ErMn6Sn4Ge2 (P6/mmm)

The starting structure is Materials Project mp-1213028.

Method
VASP relaxed the atoms and the lattice in PBE, with PBE PAW potentials (Mn_pv, Ge_d, Sn_d, Er_3), a 520 eV cutoff, Gaussian smearing of 0.1 eV and 6×6×3 k-points along the computed cell's own vectors. The spins are collinear and spin–orbit coupling is left out, so no moment has an orbital part. An atom's moment is the part within a sphere round it, so the atoms' moments needn't add up to the cell's. In a test, such moments on V to Ni lay typically 0.2 to 0.4 μB from measured ordered moments. In a test, a search of spin orders like the one below ended with antiparallel spins for three in four known antiferromagnets, and with parallel ones for seven in eight ferromagnets.

Computing times, on virtual CPUs of a shared server
Method | k-points | Work | Runs | Total CPU time
PBE (VASP) | 6×6×3 | 1 cell of 13 atoms, relaxed | 5 | 5.4 h
A total includes any relaxation, mostly from another method's geometry, and further runs for band edges, spin states, other properties or references, whose cells and meshes can differ.

The 4f electrons of Er are frozen in the core, as in Er³⁺, so no computed moment includes theirs. By Hund's rules the free ion has 9 μB, from spin and orbit together, and a crystal's field can lower that. The PBE formation energy is against the pure elements, each relaxed by the same method, and has no fitted corrections. In a test on known compounds, such values lay typically 0.05 eV per atom from measured enthalpies, and over 0.18 in one case of ten. It doesn't show whether the crystal is stable against other compounds.

Structure
The crystal is hexagonal, P6/mmm (No. 191), with a = 5.337 Å, c = 8.700 Å. These and the sites are of the conventional cell, and the computed one has 13 atoms.

Element | Site | Position | Spin moment in PBE, without the 4f electrons of Er (μB)
Mn | 6i | 0, 1/2, 0.2325 | 2.27
Ge | 2c | 1/3, 2/3, 0 | −0.12
Sn | 2d | 1/3, 2/3, 1/2 | −0.11
Sn | 2e | 0, 0, 0.3334 | −0.12
Er | 1a | 0, 0, 0 | −0.33

Results
Net spin moment of the 13-atom cell, without the 4f electrons of Er: PBE gives 12.66 μB
Formation energy: PBE gives −0.208 eV/atom
Volume: PBE gives 16.51 Å³ per atom

In PBE the state given has parallel spins, and no gap or one of under 0.1 eV. Its spins started with sizes of 4 μB on Mn. The crystal was first relaxed from a start with parallel spins, and two other patterns of signs were then tried at that geometry. The first state is the one given. The nearest other had antiparallel spins that cancel, and lay 22 meV per atom of Mn above it. An order that wasn't tried may lie lower. The relaxation kept the symmetry of the atoms and their starting spins. Any distortions of under 0.02 Å were then averaged out.